Relaxed structures: Zr3TaSe8

The amount of P in a sheet of Zr3TaSe8 was varied, by putting it in place of one Se atom (site 4 of 4) in cells of 36, 24 and 12 atoms. In each cell the atoms and the in-plane lattice relaxed.

A sheet of Zr3TaSe8, relaxed in r2SCAN:
12
Lattice="3.7236 0 0 0 12.9306 0 0 0 16.2715" pbc="T T F"
Se 1.862 1.108 6.543
Se 0 10.748 6.53
Se 0 4.401 6.558
Se 1.862 7.448 6.575
Zr 0 0 8.136
Zr 1.862 3.258 8.149
Ta 0 6.465 8.136
Zr 1.862 9.673 8.122
Se 0 2.183 9.741
Se 1.862 5.483 9.696
Se 0 8.529 9.714
Se 1.862 11.823 9.729

A sheet of Zr3TaSe8, relaxed in PBEsol:
12
Lattice="3.6484 0 0 0 12.6618 0 0 0 16.2715" pbc="T T F"
Se 1.824 1.082 6.516
Se 0 4.303 6.534
Se 0 10.525 6.509
Se 1.824 7.298 6.554
Zr 0 0 8.136
Zr 1.824 3.185 8.143
Ta 0 6.331 8.136
Zr 1.824 9.476 8.129
Se 1.824 5.364 9.717
Se 0 8.359 9.738
Se 0 2.137 9.762
Se 1.824 11.58 9.755

A sheet of Zr3TaSe8, relaxed in HSE03:
12
Lattice="3.7018 0 0 0 12.8554 0 0 0 16.2715" pbc="T T F"
Se 1.851 1.101 6.537
Se 0 4.374 6.548
Se 0 10.684 6.527
Se 1.851 7.404 6.569
Zr 0 0 8.136
Zr 1.851 3.24 8.146
Ta 0 6.428 8.136
Zr 1.851 9.615 8.125
Se 0 2.172 9.745
Se 1.851 5.451 9.702
Se 0 8.482 9.724
Se 1.851 11.755 9.735

A sheet of Zr3TaSe8, relaxed in HSE06:
12
Lattice="3.6999 0 0 0 12.8521 0 0 0 16.2715" pbc="T T F"
Se 1.85 1.101 6.539
Se 0 4.372 6.547
Se 0 10.681 6.529
Se 1.85 7.401 6.572
Zr 0 0 8.136
Zr 1.85 3.241 8.146
Ta 0 6.426 8.136
Zr 1.85 9.611 8.126
Se 0 2.171 9.743
Se 1.85 5.452 9.7
Se 0 8.48 9.725
Se 1.85 11.751 9.733

P substituting for Se (site 4 of 4) in a sheet of Zr3TaSe8, 4.17% P, relaxed in r2SCAN:
36
Lattice="11.188 0 0 0 12.9769 0 0 0 16.2715" pbc="T T F"
Se 1.874 1.123 6.533
Se 5.594 1.121 6.541
Se 9.314 1.123 6.533
Se 3.739 10.794 6.523
Se 7.449 10.794 6.523
Se 0 4.418 6.582
Se 3.725 4.43 6.592
Se 7.463 4.43 6.592
Se 1.864 7.466 6.584
Se 5.594 7.484 6.605
Se 9.324 7.466 6.584
P 0 10.795 6.642
Zr 5.594 3.269 8.143
Ta 0 6.499 8.149
Zr 5.594 9.713 8.124
Zr 1.796 9.763 8.066
Zr 9.392 9.763 8.066
Zr 0 12.89 8.075
Zr 3.727 12.968 8.118
Zr 7.461 12.968 8.118
Zr 1.851 3.232 8.158
Zr 9.337 3.232 8.158
Ta 3.707 6.509 8.166
Ta 7.481 6.509 8.166
Se 0 2.171 9.736
Se 3.732 2.179 9.732
Se 7.456 2.179 9.732
Se 1.864 5.492 9.699
Se 5.594 5.49 9.692
Se 9.324 5.492 9.699
Se 0 8.54 9.71
Se 3.717 8.564 9.695
Se 7.471 8.564 9.695
Se 1.882 11.876 9.721
Se 5.594 11.869 9.714
Se 9.306 11.876 9.721

P substituting for Se (site 4 of 4) in a sheet of Zr3TaSe8, 4.17% P, relaxed in PBEsol:
36
Lattice="10.9635 0 0 0 12.702 0 0 0 16.2715" pbc="T T F"
Se 1.835 1.091 6.504
Se 5.482 1.092 6.513
Se 9.129 1.091 6.504
Se 3.66 10.562 6.506
Se 7.303 10.562 6.506
Se 0 4.319 6.553
Se 3.652 4.331 6.56
Se 7.311 4.331 6.56
Se 1.823 7.315 6.564
Se 5.482 7.33 6.581
Se 9.141 7.315 6.564
P 0 10.563 6.634
Zr 1.817 3.163 8.142
Zr 5.482 3.201 8.136
Zr 9.147 3.163 8.142
Zr 5.482 9.513 8.132
Zr 1.772 9.552 8.087
Zr 9.192 9.552 8.087
Zr 0 12.629 8.084
Zr 3.653 12.696 8.118
Zr 7.31 12.696 8.118
Ta 0 6.361 8.152
Ta 3.634 6.37 8.159
Ta 7.329 6.37 8.159
Se 3.657 2.133 9.749
Se 7.307 2.133 9.749
Se 1.827 5.366 9.716
Se 5.482 5.372 9.713
Se 9.136 5.366 9.716
Se 0 8.362 9.742
Se 3.641 8.392 9.724
Se 7.323 8.392 9.724
Se 5.482 11.624 9.739
Se 0 2.122 9.752
Se 1.844 11.63 9.75
Se 9.119 11.63 9.75

P substituting for Se (site 4 of 4) in a sheet of Zr3TaSe8, 4.17% P, relaxed in HSE03:
36
Lattice="11.1267 0 0 0 12.9087 0 0 0 16.2715" pbc="T T F"
Se 1.864 1.116 6.529
Se 5.563 1.114 6.536
Se 9.263 1.116 6.529
Se 3.717 10.736 6.518
Se 7.41 10.736 6.518
Se 0 4.394 6.576
Se 3.704 4.406 6.588
Se 7.423 4.406 6.588
Se 1.853 7.427 6.574
Se 5.563 7.449 6.602
Se 9.274 7.427 6.574
P 0 10.737 6.637
Zr 5.563 3.256 8.145
Zr 1.785 9.713 8.068
Zr 5.563 9.665 8.122
Zr 9.341 9.713 8.068
Zr 0 12.821 8.077
Zr 3.708 12.902 8.117
Zr 7.419 12.902 8.117
Zr 1.839 3.214 8.156
Zr 9.287 3.214 8.156
Ta 0 6.468 8.151
Ta 3.678 6.479 8.165
Ta 7.449 6.479 8.165
Se 0 2.156 9.741
Se 3.711 2.166 9.736
Se 7.416 2.166 9.736
Se 1.855 5.46 9.707
Se 5.563 5.457 9.695
Se 9.272 5.46 9.707
Se 0 8.495 9.719
Se 3.695 8.52 9.7
Se 7.431 8.52 9.7
Se 1.872 11.811 9.725
Se 5.563 11.807 9.718
Se 9.255 11.811 9.725

P substituting for Se (site 4 of 4) in a sheet of Zr3TaSe8, 4.17% P, relaxed in HSE06 (doubtful: this method may have relaxed the cell to another structure than the given one):
36
Lattice="11.1346 0 0 0 12.9626 0 0 0 16.2715" pbc="T T F"
Se 1.875 1.137 6.538
Se 9.259 1.137 6.538
Se 1.81 7.501 6.5
Se 9.324 7.501 6.5
Se 3.715 10.793 6.505
Se 7.419 10.793 6.505
Se 5.567 1.16 6.575
Se 0 4.408 6.621
Se 3.678 4.427 6.636
Se 7.457 4.427 6.636
P 0 10.822 6.614
Se 5.567 7.39 6.697
Zr 5.567 9.576 8.033
Zr 1.786 9.788 8.042
Zr 9.349 9.788 8.042
Zr 0 12.876 8.061
Zr 3.76 12.952 8.112
Zr 7.375 12.952 8.112
Zr 1.836 3.183 8.176
Zr 9.298 3.183 8.176
Ta 0 6.492 8.16
Ta 3.389 6.503 8.166
Ta 7.746 6.503 8.166
Zr 5.567 3.396 8.263
Se 5.567 5.574 9.614
Se 3.704 2.158 9.749
Se 7.431 2.158 9.749
Se 0 8.544 9.669
Se 3.664 8.563 9.662
Se 7.47 8.563 9.662
Se 5.567 11.826 9.68
Se 1.876 11.854 9.699
Se 9.258 11.854 9.699
Se 0 2.131 9.762
Se 1.807 5.43 9.785
Se 9.327 5.43 9.785

P substituting for Se (site 4 of 4) in a sheet of Zr3TaSe8, 6.25% P, relaxed in r2SCAN:
24
Lattice="7.4707 0 0 -3.7354 13.0001 0 0 0 16.2715" pbc="T T F"
Se 1.857 1.131 6.533
Se 5.613 1.131 6.533
Se 3.735 10.827 6.51
Se 3.735 4.427 6.615
Se 0 4.452 6.613
Se -1.862 7.479 6.596
Se 1.862 7.479 6.596
P 0 10.81 6.639
Ta 3.735 6.607 8.128
Zr -1.807 9.784 8.056
Zr 1.807 9.784 8.056
Zr 0 12.912 8.057
Zr 3.735 12.991 8.113
Zr 1.888 3.239 8.16
Zr 5.582 3.239 8.16
Ta 0 6.46 8.23
Se 0 2.168 9.728
Se 3.735 2.165 9.737
Se 1.878 5.492 9.702
Se 5.593 5.492 9.702
Se 0 8.569 9.694
Se 3.735 8.577 9.686
Se -1.882 11.893 9.707
Se 1.882 11.893 9.707

P substituting for Se (site 4 of 4) in a sheet of Zr3TaSe8, 6.25% P, relaxed in PBEsol:
24
Lattice="7.3161 0 0 -3.6581 12.7235 0 0 0 16.2715" pbc="T T F"
Se 1.819 1.098 6.501
Se 5.497 1.098 6.501
Se 3.658 10.591 6.499
Se 0 4.349 6.574
Se 3.658 4.329 6.575
Se -1.823 7.33 6.575
Se 1.823 7.33 6.575
P 0 10.576 6.634
Zr 1.845 3.168 8.14
Zr 5.471 3.168 8.14
Ta 3.658 6.441 8.141
Zr -1.78 9.572 8.084
Zr 1.78 9.572 8.084
Zr 0 12.65 8.066
Zr 3.658 12.713 8.116
Ta 0 6.338 8.201
Se 0 2.129 9.742
Se 3.658 2.117 9.75
Se 1.839 5.371 9.714
Se 5.478 5.371 9.714
Se 0 8.391 9.731
Se 3.658 8.404 9.72
Se -1.842 11.65 9.741
Se 1.842 11.65 9.741

P substituting for Se (site 4 of 4) in a sheet of Zr3TaSe8, 6.25% P, relaxed in HSE03:
24
Lattice="7.4306 0 0 -3.7153 12.9379 0 0 0 16.2715" pbc="T T F"
Se 1.847 1.13 6.529
Se 5.584 1.13 6.529
Se 3.715 10.778 6.504
Se 0 4.432 6.607
Se 3.715 4.405 6.614
Se -1.854 7.446 6.589
Se 1.854 7.446 6.589
P 0 10.759 6.633
Ta 3.715 6.572 8.136
Zr -1.796 9.735 8.054
Zr 1.796 9.735 8.054
Zr 0 12.85 8.054
Zr 3.715 12.926 8.111
Zr 1.879 3.224 8.164
Zr 5.552 3.224 8.164
Ta 0 6.429 8.221
Se 0 2.157 9.733
Se 3.715 2.151 9.742
Se 1.867 5.461 9.711
Se 5.563 5.461 9.711
Se 0 8.531 9.697
Se 3.715 8.538 9.692
Se -1.872 11.836 9.708
Se 1.872 11.836 9.708

P substituting for Se (site 4 of 4) in a sheet of Zr3TaSe8, 6.25% P, relaxed in HSE06:
24
Lattice="7.4295 0 0 -3.7147 12.9426 0 0 0 16.2715" pbc="T T F"
Se 1.845 1.135 6.535
Se 5.584 1.135 6.535
Se 3.715 10.785 6.501
Se 0 4.436 6.613
Se 3.715 4.406 6.623
Se -1.856 7.449 6.59
Se 1.856 7.449 6.59
P 0 10.766 6.629
Zr -1.795 9.737 8.045
Zr 1.795 9.737 8.045
Zr 0 12.853 8.049
Ta 3.715 6.576 8.141
Zr 3.715 12.932 8.11
Zr 1.88 3.228 8.173
Zr 5.55 3.228 8.173
Ta 0 6.431 8.222
Se 3.715 2.147 9.743
Se 0 2.153 9.734
Se 1.866 5.46 9.714
Se 5.564 5.46 9.714
Se 0 8.536 9.689
Se 3.715 8.542 9.688
Se -1.872 11.836 9.701
Se 1.872 11.836 9.701

P substituting for Se (site 4 of 4) in a sheet of Zr3TaSe8, 12.5% P, relaxed in r2SCAN:
12
Lattice="3.7343 0 0 0 13.0419 0 0 0 16.2715" pbc="T T F"
Se 1.867 1.134 6.499
Se 0 4.473 6.648
Se 1.867 7.482 6.635
P 0 10.857 6.621
Zr 1.867 9.87 8.012
Zr 0 12.947 8.034
Zr 1.867 3.199 8.129
Ta 0 6.597 8.236
Se 0 2.164 9.712
Se 1.867 5.497 9.701
Se 0 8.605 9.706
Se 1.867 11.946 9.698

P substituting for Se (site 4 of 4) in a sheet of Zr3TaSe8, 12.5% P, relaxed in PBEsol:
12
Lattice="3.6433 0 0 0 12.7503 0 0 0 16.2715" pbc="T T F"
Se 1.822 1.117 6.495
Se 0 4.35 6.605
Se 1.822 7.336 6.578
P 0 10.639 6.596
Zr 1.822 9.625 8.022
Zr 0 12.67 8.058
Zr 1.822 3.142 8.157
Ta 0 6.419 8.188
Se 1.822 5.377 9.72
Se 0 8.426 9.708
Se 1.822 11.669 9.739
Se 0 2.107 9.763

P substituting for Se (site 4 of 4) in a sheet of Zr3TaSe8, 12.5% P, relaxed in HSE03:
12
Lattice="3.7196 0 0 0 12.9774 0 0 0 16.2715" pbc="T T F"
Se 1.86 1.122 6.488
Se 0 4.457 6.644
Se 1.86 7.444 6.638
P 0 10.796 6.62
Zr 1.86 9.828 8.019
Zr 0 12.883 8.03
Zr 1.86 3.179 8.116
Ta 0 6.575 8.246
Se 0 2.151 9.705
Se 1.86 5.462 9.704
Se 0 8.565 9.721
Se 1.86 11.891 9.7

P substituting for Se (site 4 of 4) in a sheet of Zr3TaSe8, 12.5% P, relaxed in HSE06:
12
Lattice="3.7225 0 0 0 12.9781 0 0 0 16.2715" pbc="T T F"
Se 1.861 1.118 6.486
Se 0 4.461 6.649
Se 1.861 7.442 6.645
P 0 10.793 6.622
Zr 1.861 9.833 8.018
Zr 0 12.882 8.027
Zr 1.861 3.175 8.108
Ta 0 6.582 8.254
Se 0 2.152 9.697
Se 1.861 5.461 9.701
Se 0 8.566 9.724
Se 1.861 11.893 9.697
